Relaxed structures from a DFT study of C on Hf's site in HfO2 (Pca21)

They can include metastable forms and reference structures, such as a clean host or a free molecule. Learned potentials proposed many of the starting structures, and made any amorphous part.

A periodic cell (CHf63O128, charge +2), relaxed in r2SCAN:
192
Lattice="0 10.0601 10.1175 0 10.0601 -10.1175 -10.4923 10.0601 0" pbc="T T T"
O -0.066 9.997 -9.012
O -3.829 14.921 -8.854
O -6.45 15.28 -8.863
O -9.098 19.879 -8.823
O -1.883 12.92 -8.302
O -7.183 17.959 -8.328
Hf -5.446 13.944 -7.572
Hf -8.024 16.239 -7.627
Hf -2.842 11.368 -7.457
Hf -0.029 8.692 -7.433
O -1.415 10.212 -6.469
O -4.054 14.918 -6.324
O -6.678 15.288 -6.315
O -9.258 20.01 -6.323
O -8.65 22.401 -5.951
O -0.76 12.895 -5.851
O -8.66 17.354 -5.883
O -5.97 12.923 -5.778
O -3.35 17.283 -5.794
O -5.975 17.955 -5.803
O -0.746 7.866 -5.677
O -3.38 12.266 -5.709
Hf -2.474 8.904 -5.081
Hf -10.311 16.237 -5.059
Hf -7.689 18.96 -5.066
Hf -10.329 21.314 -5.077
Hf -5.126 11.243 -5.029
Hf -7.698 13.895 -5.048
Hf -2.464 13.954 -5.034
Hf -5.088 16.283 -5.049
O -1.225 10.256 -3.867
O -1.191 5.228 -3.791
O -3.851 9.876 -3.808
O -6.488 10.243 -3.798
O -9.086 14.903 -3.799
O -3.838 14.906 -3.798
O -6.464 15.268 -3.794
O -1.199 15.253 -3.811
O -9.084 19.939 -3.819
O -3.819 19.922 -3.796
O -6.448 20.307 -3.818
O -9.062 24.978 -3.801
O -1.916 12.904 -3.274
O -9.771 17.255 -3.255
O -4.54 17.264 -3.257
O -7.161 17.944 -3.289
O -1.883 17.895 -3.332
O -9.768 22.308 -3.32
O -7.155 22.958 -3.284
O -1.941 7.899 -3.245
O -4.562 12.222 -3.225
O -7.179 12.904 -3.22
Hf -0.113 3.878 -2.599
Hf -5.4 8.883 -2.553
Hf -0.184 8.887 -2.563
Hf -8.07 11.135 -2.568
Hf -2.772 16.261 -2.559
Hf -2.773 6.197 -2.507
Hf -2.802 11.235 -2.537
Hf -5.431 13.909 -2.53
Hf -0.166 13.899 -2.534
Hf -8.026 16.289 -2.534
Hf -5.407 18.961 -2.533
Hf -8.033 21.28 -2.534
O -1.382 5.069 -1.256
O -4.018 9.851 -1.279
O -1.41 10.236 -1.307
O -6.599 10.307 -1.28
O -9.232 14.871 -1.26
O -4.034 14.889 -1.265
O -1.42 15.24 -1.288
O -6.611 15.336 -1.271
O -9.295 19.916 -1.29
O -4.085 19.943 -1.253
O -1.533 20.138 -1.313
O -6.675 20.305 -1.278
O -9.27 24.916 -1.289
O -0.722 7.846 -0.767
O -5.947 7.889 -0.765
O -3.321 17.266 -0.781
O -0.699 17.841 -0.774
O -3.318 7.178 -0.711
O -3.352 12.233 -0.733
O -6.02 12.926 -0.709
O -0.713 12.89 -0.742
O -8.558 17.257 -0.725
O -5.946 17.945 -0.744
O -8.573 22.285 -0.748
O -3.229 22.322 -0.733
O -5.916 22.954 -0.738
O -8.533 27.241 -0.693
O -0.403 2.775 -0.525
O -8.732 12.253 -0.525
Hf -7.686 8.87 -0.098
Hf -5.084 6.203 -0.021
Hf -2.453 8.891 -0.023
Hf -5.07 11.226 -0.021
Hf -2.449 13.91 0
Hf -7.575 14.066 0.049
Hf -10.295 16.28 -0.004
Hf -5.034 16.286 -0.027
Hf -2.413 18.857 -0.032
Hf -7.668 18.951 -0.008
Hf -10.308 21.285 -0.015
Hf -5.006 21.308 0.014
Hf -7.682 23.953 -0.019
Hf -10.297 26.262 -0.03
Hf -2.497 3.875 0.066
C -9.861 12.448 0.113
O -3.857 9.877 1.24
O -1.21 10.243 1.227
O -6.513 10.257 1.24
O -9.033 19.951 1.236
O -3.535 20.084 1.247
O -1.206 5.248 1.27
O -9.059 14.945 1.285
O -3.813 14.934 1.266
O -6.417 15.309 1.264
O -1.201 15.27 1.253
O -6.338 20.275 1.252
O -9.06 24.896 1.251
O -9.794 12.409 1.411
O -4.457 17.349 1.726
O -4.56 7.212 1.792
O -1.929 7.906 1.789
O -4.552 12.243 1.794
O -1.916 12.911 1.809
O -7.162 12.952 1.812
O -9.781 17.296 1.776
O -7.138 17.954 1.813
O -1.829 18.004 1.816
O -9.793 22.278 1.807
O -4.531 22.355 1.814
O -7.149 22.961 1.791
O -9.771 27.214 1.777
Hf -2.822 6.261 2.537
Hf -5.438 8.888 2.51
Hf -0.174 8.907 2.509
Hf -2.807 11.231 2.519
Hf -7.972 11.253 2.532
Hf -0.163 13.906 2.526
Hf -2.764 16.29 2.52
Hf -8.039 21.3 2.527
Hf -0.215 3.983 2.592
Hf -5.387 13.92 2.557
Hf -8.049 16.311 2.561
Hf -5.393 18.933 2.559
O -1.439 5.232 3.785
O -4.052 9.887 3.779
O -6.668 10.279 3.769
O -1.415 10.268 3.775
O -4.027 14.93 3.792
O -9.324 14.97 3.815
O -6.672 15.279 3.788
O -1.41 15.292 3.794
O -9.294 19.939 3.756
O -4.072 19.982 3.798
O -6.673 20.31 3.789
O -9.271 24.967 3.79
O -0.712 7.894 4.287
O -3.322 12.254 4.323
O -5.959 12.913 4.33
O -8.584 17.288 4.332
O -3.35 17.303 4.289
O -5.952 17.937 4.316
O -8.579 22.293 4.323
O -0.69 12.942 4.361
Hf -7.702 18.951 5.041
Hf -10.327 21.285 5.041
Hf -2.435 8.892 5.061
Hf -5.045 11.247 5.072
Hf -7.699 13.936 5.061
Hf -2.435 13.91 5.073
Hf -10.324 16.334 5.116
Hf -5.061 16.265 5.073
O -9.081 19.956 6.244
O -1.194 10.253 6.315
O -3.802 14.909 6.326
O -6.434 15.266 6.311
O -7.141 17.938 6.841
O -4.506 12.236 6.855
O -1.857 12.911 6.913
O -9.762 17.283 6.88
O -4.514 17.256 6.864
O -9.755 22.286 6.887
Hf -2.755 11.196 7.602
Hf -5.4 13.902 7.58
Hf -8.028 16.262 7.588
Hf -0.161 8.927 7.674
O -9.075 19.764 8.731
O -6.643 15.257 8.84
O -4.037 14.902 8.855

A periodic cell (CHf63O128, charge +4), relaxed in r2SCAN:
192
Lattice="0 10.0601 10.1175 0 10.0601 -10.1175 -10.4923 10.0601 0" pbc="T T T"
O -1.126 10.505 -9.119
O -6.485 15.267 -8.876
O -3.878 14.904 -8.835
O -9.03 19.904 -8.807
O -7.164 17.924 -8.295
O -1.868 12.945 -8.217
Hf -0.062 8.907 -7.631
Hf -5.465 13.932 -7.59
Hf -8.052 16.253 -7.601
Hf -2.874 11.3 -7.544
O -1.392 10.268 -6.471
O -4.058 14.91 -6.319
O -6.676 15.274 -6.338
O -9.232 19.91 -6.299
O -8.691 22.381 -6.008
O -0.679 7.926 -5.81
O -3.37 12.241 -5.777
O -5.973 12.906 -5.827
O -8.576 17.24 -5.77
O -3.351 17.283 -5.775
O -5.966 17.946 -5.765
O -0.782 12.991 -5.62
Hf -2.45 8.879 -5.108
Hf -5.109 11.235 -5.062
Hf -7.714 13.893 -5.088
Hf -10.334 16.287 -5.089
Hf -5.095 16.272 -5.062
Hf -10.4 21.267 -5.1
Hf -2.508 13.919 -5.002
Hf -7.722 18.921 -5.044
O -1.246 10.251 -3.867
O -1.197 5.227 -3.794
O -3.847 9.857 -3.821
O -6.469 10.205 -3.834
O -9.094 14.882 -3.783
O -3.887 14.904 -3.781
O -6.49 15.293 -3.811
O -1.237 15.279 -3.767
O -9.117 19.944 -3.816
O -3.862 19.938 -3.823
O -6.477 20.297 -3.812
O -9.072 25.01 -3.751
O -7.116 12.875 -3.36
O -1.923 7.862 -3.3
O -4.557 12.223 -3.268
O -9.783 22.31 -3.34
O -7.176 22.953 -3.317
O -1.972 12.922 -3.199
O -9.781 17.246 -3.245
O -4.548 17.259 -3.245
O -7.188 17.938 -3.228
O -1.916 17.947 -3.216
Hf -0.118 3.866 -2.644
Hf -5.404 8.832 -2.56
Hf -0.191 8.878 -2.571
Hf -7.967 11.117 -2.632
Hf -5.451 13.938 -2.625
Hf -2.779 6.17 -2.51
Hf -2.824 11.215 -2.542
Hf -0.196 13.885 -2.518
Hf -8.053 16.27 -2.527
Hf -2.798 16.257 -2.54
Hf -5.435 18.941 -2.538
Hf -8.061 21.283 -2.541
O -3.968 9.77 -1.284
O -6.535 10.19 -1.315
O -1.407 10.219 -1.298
O -4.108 14.834 -1.256
O -6.67 15.231 -1.269
O -9.288 19.879 -1.283
O -4.001 19.91 -1.29
O -6.662 20.291 -1.283
O -9.328 24.95 -1.256
O -1.408 4.924 -1.238
O -9.333 14.775 -1.2
O -1.451 15.276 -1.249
O -5.975 7.834 -0.77
O -0.737 7.792 -0.795
O -7.687 12.343 -0.848
O -6.235 12.719 -0.782
O -8.611 22.285 -0.769
O -5.966 22.939 -0.755
O -3.302 7.127 -0.698
O -3.46 12.233 -0.745
O -0.765 12.881 -0.733
O -8.576 17.165 -0.672
O -3.342 17.194 -0.719
O -5.96 17.925 -0.732
O -0.72 18.018 -0.699
O -3.269 22.297 -0.743
O -8.598 27.297 -0.693
O -0.497 2.226 -0.307
C -0.929 1.065 -0.138
Hf -5.117 6.192 -0.017
Hf -2.428 8.841 -0.016
Hf -7.735 8.905 -0.05
Hf -5.002 11.06 -0.007
Hf -2.485 13.901 0.001
Hf -10.366 16.242 0.024
Hf -5.091 16.239 -0.009
Hf -2.526 18.819 0.016
Hf -7.704 18.926 -0.011
Hf -10.329 21.273 -0.012
Hf -5.076 21.274 -0.02
Hf -7.733 23.953 -0.001
Hf -10.345 26.311 0.001
Hf -2.577 3.866 0.107
Hf -7.759 14.125 0.142
O -3.824 9.837 1.244
O -6.424 10.18 1.23
O -9.076 19.925 1.238
O -6.431 20.286 1.233
O -1.293 5.256 1.28
O -1.216 10.232 1.251
O -3.864 14.9 1.264
O -6.486 15.289 1.284
O -1.246 15.289 1.265
O -3.78 19.977 1.252
O -9.112 24.955 1.252
O -9.188 14.868 1.366
O -4.504 17.301 1.747
O -4.522 22.351 1.741
O -4.553 7.182 1.796
O -1.927 7.891 1.814
O -4.575 12.207 1.779
O -7.216 12.894 1.769
O -1.945 12.911 1.806
O -9.818 17.259 1.802
O -7.174 17.948 1.822
O -1.896 18.043 1.805
O -9.803 22.293 1.781
O -7.177 22.961 1.785
O -9.809 27.304 1.824
Hf -7.896 11.072 2.443
Hf -2.839 6.245 2.544
Hf -5.418 8.82 2.549
Hf -0.187 8.9 2.537
Hf -2.807 11.226 2.538
Hf -0.186 13.909 2.526
Hf -2.798 16.265 2.513
Hf -5.417 18.945 2.521
Hf -8.067 21.287 2.515
Hf -5.438 13.868 2.55
Hf -8.087 16.329 2.592
Hf -0.299 4.002 2.693
O -9.57 12.283 2.905
O -1.442 5.264 3.831
O -4.051 9.876 3.775
O -6.652 10.227 3.792
O -1.428 10.261 3.82
O -4.053 14.903 3.779
O -6.669 15.302 3.795
O -1.434 15.29 3.789
O -9.302 19.941 3.759
O -4.049 19.951 3.777
O -6.669 20.306 3.763
O -9.31 24.958 3.791
O -9.308 14.945 3.879
O -3.369 12.251 4.327
O -6.043 12.889 4.315
O -8.604 17.28 4.344
O -3.331 17.272 4.301
O -5.943 17.936 4.315
O -8.606 22.281 4.321
O -0.716 7.9 4.353
O -0.714 12.922 4.354
Hf -5.094 11.216 5.038
Hf -2.454 13.923 5.044
Hf -7.69 18.942 5.015
Hf -2.445 8.879 5.094
Hf -7.678 14.05 5.105
Hf -10.348 16.309 5.141
Hf -5.046 16.271 5.056
Hf -10.333 21.283 5.065
O -9.092 19.908 6.235
O -3.813 14.877 6.331
O -6.446 15.271 6.307
O -1.216 10.245 6.4
O -4.54 12.238 6.846
O -7.151 17.92 6.827
O -1.862 12.898 6.87
O -4.503 17.207 6.873
O -9.787 17.293 6.905
O -9.723 22.267 6.923
Hf -2.858 11.273 7.517
Hf -0.076 8.913 7.631
Hf -5.438 13.907 7.595
Hf -8.043 16.284 7.638
O -9.083 19.877 8.741
O -6.689 15.233 8.837
O -4.071 14.876 8.868
O -1.388 10.402 8.953

A periodic cell (CHf63O128, charge -2), relaxed in r2SCAN:
192
Lattice="0 10.0601 10.1175 0 10.0601 -10.1175 -10.4923 10.0601 0" pbc="T T T"
O -6.449 15.279 -8.85
O -1.361 10.226 -8.829
O -3.852 14.917 -8.845
O -9.016 19.879 -8.772
O -7.127 17.924 -8.299
O -1.966 12.968 -8.245
Hf -0.154 9.009 -7.674
Hf -2.767 11.199 -7.639
Hf -5.425 13.918 -7.579
Hf -8.044 16.285 -7.581
O -9.891 22.033 -7.363
O -1.389 10.272 -6.327
O -4.043 14.913 -6.328
O -6.663 15.269 -6.318
O -9.212 19.817 -6.27
O -0.706 7.905 -5.79
O -5.956 12.921 -5.759
O -3.326 17.261 -5.778
O -5.946 17.949 -5.772
O -3.328 12.229 -5.749
O -8.537 17.221 -5.731
O -0.723 13.028 -5.566
O -8.373 22.173 -5.438
Hf -10.262 21.36 -5.16
Hf -2.418 8.912 -5.074
Hf -5.046 11.242 -5.073
Hf -10.32 16.31 -5.087
Hf -5.076 16.27 -5.051
Hf -7.7 13.913 -5.047
Hf -2.467 13.931 -5.047
Hf -7.701 18.956 -5.048
O -1.203 5.245 -3.823
O -3.844 9.884 -3.812
O -6.484 10.255 -3.814
O -1.211 10.288 -3.825
O -9.089 14.903 -3.797
O -3.86 14.92 -3.78
O -6.47 15.276 -3.79
O -1.231 15.304 -3.79
O -9.095 19.923 -3.775
O -3.829 19.937 -3.805
O -6.455 20.323 -3.797
O -9.087 24.979 -3.779
O -1.919 7.907 -3.254
O -1.919 17.932 -3.288
O -4.576 12.232 -3.235
O -7.201 12.925 -3.188
O -1.985 12.972 -3.167
O -9.797 17.269 -3.248
O -4.559 17.281 -3.246
O -7.173 17.958 -3.221
O -9.829 22.291 -3.179
O -7.166 23.043 -3.146
Hf -0.141 3.897 -2.621
Hf -0.173 8.93 -2.565
Hf -8.062 11.122 -2.618
Hf -8.074 21.327 -2.56
Hf -2.786 6.223 -2.518
Hf -5.422 8.895 -2.53
Hf -2.799 11.247 -2.54
Hf -5.449 13.921 -2.519
Hf -0.199 13.924 -2.523
Hf -8.056 16.285 -2.526
Hf -2.802 16.287 -2.526
Hf -5.428 18.969 -2.52
O -1.56 20.16 -1.4
O -1.421 5.15 -1.298
O -4.032 9.873 -1.277
O -6.636 10.348 -1.273
O -1.421 10.26 -1.283
O -9.287 14.909 -1.267
O -6.645 15.334 -1.256
O -1.438 15.292 -1.257
O -9.302 19.943 -1.268
O -4.11 19.995 -1.278
O -6.703 20.331 -1.279
O -9.302 24.969 -1.255
O -4.061 14.893 -1.248
O -0.618 2.852 -0.681
O -3.327 7.211 -0.72
O -5.955 7.93 -0.739
O -0.716 7.88 -0.738
O -3.363 12.246 -0.711
O -6.059 12.915 -0.678
O -0.719 12.932 -0.695
O -8.579 17.273 -0.721
O -3.34 17.283 -0.731
O -0.688 17.944 -0.705
O -5.955 17.981 -0.697
O -8.573 22.3 -0.694
O -3.288 22.318 -0.711
O -5.934 23.016 -0.691
O -8.559 27.308 -0.678
O -9.011 12.457 -0.223
Hf -2.51 3.899 0.046
Hf -5.105 6.247 0.007
Hf -2.447 8.898 -0.011
Hf -7.759 8.968 -0.007
Hf -5.078 11.229 -0.003
Hf -2.459 13.929 0.006
Hf -10.332 16.282 0.014
Hf -5.041 16.305 0.002
Hf -7.711 18.968 -0.013
Hf -2.426 19.006 0.015
Hf -10.32 21.312 -0.008
Hf -5.097 21.313 0
Hf -7.702 23.997 -0.004
Hf -10.317 26.342 0.034
Hf -7.624 14.037 0.089
C -10.189 12.842 0.235
O -1.234 5.248 1.22
O -3.831 9.886 1.246
O -6.438 10.244 1.247
O -1.215 10.257 1.243
O -9.089 19.943 1.244
O -3.913 19.917 1.238
O -6.487 20.331 1.248
O -3.823 14.918 1.276
O -9.047 14.971 1.293
O -6.435 15.289 1.28
O -1.201 15.259 1.265
O -9.07 24.959 1.276
O -4.524 7.216 1.8
O -1.923 7.901 1.798
O -4.562 12.239 1.823
O -1.929 12.916 1.823
O -9.789 17.286 1.803
O -4.543 17.266 1.825
O -1.881 17.903 1.792
O -7.172 17.96 1.815
O -9.796 22.291 1.822
O -4.545 22.299 1.806
O -7.168 22.989 1.817
O -9.784 27.325 1.841
O -7.22 12.944 1.894
Hf -0.147 3.731 2.505
Hf -2.773 6.204 2.534
Hf -5.421 8.884 2.525
Hf -0.181 8.896 2.514
Hf -2.803 11.234 2.529
Hf -0.171 13.924 2.532
Hf -2.777 16.285 2.537
Hf -5.422 18.966 2.505
Hf -8.044 21.299 2.514
Hf -8.056 11.176 2.579
Hf -5.414 13.913 2.572
Hf -8.044 16.283 2.573
O -9.276 19.934 3.749
O -1.4 5.223 3.769
O -4.024 9.876 3.784
O -6.624 10.244 3.788
O -1.403 10.256 3.768
O -9.257 14.859 3.809
O -4.029 14.9 3.813
O -6.637 15.302 3.803
O -1.416 15.276 3.786
O -4.015 19.929 3.768
O -6.646 20.315 3.773
O -9.291 24.954 3.8
O -0.698 7.882 4.312
O -3.309 12.233 4.345
O -8.586 17.257 4.345
O -3.322 17.271 4.35
O -5.945 17.954 4.332
O -8.564 22.291 4.335
O -0.7 12.934 4.356
O -5.903 12.954 4.381
Hf -7.686 18.938 5.025
Hf -10.324 21.289 5.029
Hf -2.429 8.879 5.064
Hf -5.064 11.233 5.062
Hf -7.681 13.929 5.109
Hf -2.451 13.925 5.065
Hf -10.335 16.241 5.062
Hf -5.061 16.277 5.066
O -9.083 19.945 6.222
O -1.193 10.266 6.279
O -3.813 14.924 6.338
O -6.442 15.297 6.329
O -7.166 17.963 6.85
O -4.546 12.257 6.865
O -1.888 12.935 6.893
O -9.798 17.281 6.877
O -4.54 17.278 6.88
O -9.76 22.294 6.867
Hf -2.787 11.226 7.587
Hf -5.414 13.935 7.607
Hf -8.074 16.3 7.611
Hf -0.169 8.944 7.663
O -9.102 19.847 8.72
O -4.052 14.935 8.873
O -6.668 15.309 8.86

A periodic cell (CHf63O128, charge -4, atomic moments summing to 1.3 μB), relaxed in r2SCAN:
192
Lattice="0 10.0601 10.1175 0 10.0601 -10.1175 -10.4923 10.0601 0" pbc="T T T"
O -3.878 14.898 -8.859
O -6.467 15.284 -8.865
O -1.386 10.224 -8.816
O -9.027 19.867 -8.781
O -7.137 17.928 -8.286
O -2.044 13.007 -8.134
Hf -0.167 9.004 -7.682
Hf -2.793 11.19 -7.616
Hf -5.424 13.92 -7.601
Hf -8.052 16.281 -7.592
O -9.903 22.071 -7.425
O -1.395 10.268 -6.318
O -4.051 14.917 -6.33
O -6.665 15.267 -6.333
O -9.238 19.825 -6.276
O -0.709 7.897 -5.794
O -5.939 12.912 -5.803
O -3.335 17.274 -5.756
O -5.948 17.95 -5.771
O -3.324 12.216 -5.721
O -8.541 17.227 -5.747
O -0.717 13.024 -5.559
O -8.397 22.175 -5.466
Hf -10.273 21.354 -5.153
Hf -2.417 8.898 -5.068
Hf -5.062 11.239 -5.055
Hf -7.684 13.9 -5.063
Hf -10.318 16.3 -5.09
Hf -7.707 18.952 -5.055
Hf -2.466 13.928 -5.046
Hf -5.079 16.271 -5.048
O -1.2 5.236 -3.82
O -3.82 9.874 -3.809
O -6.439 10.213 -3.823
O -1.194 10.271 -3.818
O -9.066 14.909 -3.822
O -3.849 14.923 -3.784
O -6.46 15.292 -3.796
O -1.223 15.301 -3.783
O -9.089 19.922 -3.781
O -3.829 19.941 -3.798
O -6.454 20.324 -3.803
O -9.083 24.973 -3.782
O -1.916 7.894 -3.251
O -7.114 12.898 -3.318
O -9.793 17.271 -3.272
O -1.918 17.932 -3.292
O -4.547 12.22 -3.224
O -1.972 12.966 -3.166
O -4.559 17.28 -3.241
O -7.175 17.966 -3.231
O -9.826 22.287 -3.186
O -7.164 23.03 -3.164
Hf -0.138 3.869 -2.625
Hf -8.07 21.317 -2.564
Hf -2.785 6.202 -2.513
Hf -5.412 8.896 -2.531
Hf -0.168 8.903 -2.548
Hf -8.08 11.225 -2.493
Hf -2.782 11.233 -2.54
Hf -5.437 13.911 -2.512
Hf -0.195 13.924 -2.53
Hf -8.048 16.271 -2.53
Hf -2.8 16.291 -2.52
Hf -5.431 18.965 -2.522
O -1.569 20.136 -1.403
O -1.417 5.164 -1.275
O -4.002 9.859 -1.281
O -1.401 10.249 -1.282
O -6.571 10.3 -1.286
O -9.299 14.945 -1.328
O -4.042 14.909 -1.262
O -6.682 15.28 -1.269
O -1.43 15.288 -1.259
O -9.298 19.94 -1.276
O -4.118 19.99 -1.273
O -6.704 20.317 -1.285
O -9.3 24.955 -1.263
O -8.423 12.314 -0.898
O -0.645 2.752 -0.834
O -3.329 7.207 -0.719
O -5.957 7.901 -0.743
O -0.717 7.865 -0.72
O -3.307 12.217 -0.704
O -0.704 12.934 -0.699
O -5.887 12.972 -0.667
O -8.595 17.275 -0.735
O -3.348 17.279 -0.726
O -0.69 17.934 -0.703
O -5.965 17.951 -0.715
O -8.569 22.293 -0.707
O -3.299 22.314 -0.682
O -5.94 23.005 -0.703
O -8.541 27.267 -0.654
Hf -5.098 6.224 -0.007
Hf -2.439 8.889 -0.006
Hf -7.744 8.958 -0.019
Hf -5.072 11.236 -0.019
Hf -7.763 13.886 0.006
Hf -2.457 13.922 -0.004
Hf -10.342 16.202 0.027
Hf -5.08 16.261 0.001
Hf -7.722 18.948 -0.025
Hf -2.438 18.992 0.014
Hf -10.321 21.304 -0.018
Hf -5.098 21.312 0.004
Hf -7.707 23.994 -0.013
Hf -10.316 26.339 0.027
Hf -2.431 3.876 0.097
C -0.079 3.22 0.259
O -3.835 9.885 1.247
O -6.441 10.239 1.237
O -1.213 10.272 1.238
O -9.092 19.942 1.231
O -3.926 19.9 1.244
O -6.493 20.324 1.243
O -1.335 5.402 1.292
O -3.826 14.906 1.26
O -9.028 15.012 1.298
O -6.432 15.278 1.28
O -1.205 15.255 1.261
O -9.078 24.949 1.268
O -4.542 7.213 1.793
O -1.962 7.96 1.846
O -4.57 12.232 1.83
O -7.266 12.907 1.836
O -1.937 12.916 1.817
O -9.793 17.296 1.817
O -4.553 17.256 1.821
O -1.889 17.894 1.792
O -7.172 17.962 1.795
O -9.799 22.291 1.8
O -4.566 22.276 1.816
O -7.17 22.985 1.792
O -9.796 27.319 1.838
Hf -0.182 3.761 2.504
Hf -2.805 6.222 2.54
Hf -5.43 8.891 2.517
Hf -0.187 8.891 2.512
Hf -2.809 11.23 2.522
Hf -5.444 13.915 2.531
Hf -0.175 13.916 2.528
Hf -2.792 16.274 2.525
Hf -5.433 18.957 2.507
Hf -8.044 21.293 2.499
Hf -8.084 11.169 2.561
Hf -8.029 16.287 2.56
O -9.275 19.934 3.739
O -1.413 5.232 3.796
O -4.038 9.879 3.785
O -6.643 10.238 3.78
O -1.414 10.259 3.768
O -9.266 14.864 3.805
O -4.05 14.894 3.79
O -6.65 15.287 3.8
O -1.429 15.276 3.782
O -4.028 19.925 3.778
O -6.659 20.311 3.771
O -9.305 24.965 3.782
O -0.697 7.892 4.327
O -3.321 12.23 4.342
O -0.711 12.927 4.331
O -3.324 17.266 4.34
O -5.954 17.94 4.319
O -8.569 22.307 4.279
O -5.927 12.937 4.35
O -8.583 17.261 4.36
Hf -10.309 21.281 5.022
Hf -2.431 8.89 5.069
Hf -5.071 11.237 5.056
Hf -7.688 13.924 5.098
Hf -2.452 13.917 5.051
Hf -10.332 16.246 5.058
Hf -5.066 16.273 5.056
Hf -7.699 18.959 5.061
O -9.102 19.953 6.237
O -1.202 10.278 6.28
O -3.813 14.913 6.322
O -6.437 15.284 6.32
O -9.759 22.327 6.763
O -4.551 12.253 6.862
O -1.906 12.928 6.864
O -9.8 17.268 6.89
O -4.532 17.263 6.869
O -7.159 17.942 6.852
Hf -2.785 11.232 7.603
Hf -5.408 13.933 7.602
Hf -8.07 16.297 7.612
Hf -0.161 8.947 7.651
O -9.08 19.739 8.711
O -6.663 15.288 8.845
O -4.045 14.933 8.854
